Relaxed structures: Ti5Ru3

Biaxial strain was applied to Ti5Ru3 in the (100) plane. Positive strain is tensile. The atoms and the rest of the lattice relaxed, so that the only stress is the imposed one.

Ti5Ru3 (P4/mmm), relaxed in PBEsol:
{"group": "P4/mmm", "cell": {"a": 3.05, "c": 12.552}, "sites": [["Ru", "1b", 0, 0, 0.5], ["Ru", "2h", 0.5, 0.5, 0.1221], ["Ti", "1a", 0, 0, 0], ["Ti", "2g", 0, 0, 0.2403], ["Ti", "2h", 0.5, 0.5, 0.3804]]}

Ti5Ru3 (P4/mmm), +0.8% biaxial strain in the (100) plane, relaxed in r2SCAN:
{"group": "Pmmm", "cell": {"a": 3.059, "b": 3.096, "c": 12.774}, "sites": [["Ru", "1c", 0, 0, 0.5], ["Ru", "2t", 0.5, 0.5, 0.1211], ["Ti", "1a", 0, 0, 0], ["Ti", "2q", 0, 0, 0.239], ["Ti", "2t", 0.5, 0.5, 0.3811]]}

Ti5Ru3 (P4/mmm), +0.8% biaxial strain in the (100) plane, relaxed in PBEsol:
{"group": "Pmmm", "cell": {"a": 3.036, "b": 3.074, "c": 12.652}, "sites": [["Ru", "1c", 0, 0, 0.5], ["Ru", "2t", 0.5, 0.5, 0.1218], ["Ti", "1a", 0, 0, 0], ["Ti", "2q", 0, 0, 0.2398], ["Ti", "2t", 0.5, 0.5, 0.3806]]}

Ti5Ru3 (P4/mmm), +1.6% biaxial strain in the (100) plane, relaxed in r2SCAN:
{"group": "Pmmm", "cell": {"a": 3.047, "b": 3.121, "c": 12.875}, "sites": [["Ru", "1c", 0, 0, 0.5], ["Ru", "2t", 0.5, 0.5, 0.1207], ["Ti", "1a", 0, 0, 0], ["Ti", "2q", 0, 0, 0.2385], ["Ti", "2t", 0.5, 0.5, 0.3813]]}

Ti5Ru3 (P4/mmm), +1.6% biaxial strain in the (100) plane, relaxed in PBEsol:
{"group": "Pmmm", "cell": {"a": 3.024, "b": 3.098, "c": 12.753}, "sites": [["Ru", "1c", 0, 0, 0.5], ["Ru", "2t", 0.5, 0.5, 0.1214], ["Ti", "1a", 0, 0, 0], ["Ti", "2q", 0, 0, 0.2393], ["Ti", "2t", 0.5, 0.5, 0.3808]]}

Ti5Ru3 (P4/mmm), +2.4% biaxial strain in the (100) plane, relaxed in r2SCAN:
{"group": "Pmmm", "cell": {"a": 3.036, "b": 3.145, "c": 12.976}, "sites": [["Ru", "1c", 0, 0, 0.5], ["Ru", "2t", 0.5, 0.5, 0.1203], ["Ti", "1a", 0, 0, 0], ["Ti", "2q", 0, 0, 0.238], ["Ti", "2t", 0.5, 0.5, 0.3816]]}

Ti5Ru3 (P4/mmm), +2.4% biaxial strain in the (100) plane, relaxed in PBEsol:
{"group": "Pmmm", "cell": {"a": 3.012, "b": 3.123, "c": 12.853}, "sites": [["Ru", "1c", 0, 0, 0.5], ["Ru", "2t", 0.5, 0.5, 0.121], ["Ti", "1a", 0, 0, 0], ["Ti", "2q", 0, 0, 0.2388], ["Ti", "2t", 0.5, 0.5, 0.3811]]}

Ti5Ru3 (P4/mmm), +2.4% biaxial strain in the (100) plane, other dimensions held, relaxed in r2SCAN:
{"group": "Pmmm", "cell": {"a": 3.072, "b": 3.145, "c": 12.976}, "sites": [["Ru", "1c", 0, 0, 0.5], ["Ru", "2t", 0.5, 0.5, 0.1204], ["Ti", "1a", 0, 0, 0], ["Ti", "2q", 0, 0, 0.2378], ["Ti", "2t", 0.5, 0.5, 0.3817]]}

Ti5Ru3 (P4/mmm), +2.4% biaxial strain in the (100) plane, other dimensions held, relaxed in PBEsol:
{"group": "Pmmm", "cell": {"a": 3.05, "b": 3.123, "c": 12.853}, "sites": [["Ru", "1c", 0, 0, 0.5], ["Ru", "2t", 0.5, 0.5, 0.121], ["Ti", "1a", 0, 0, 0], ["Ti", "2q", 0, 0, 0.2386], ["Ti", "2t", 0.5, 0.5, 0.3812]]}
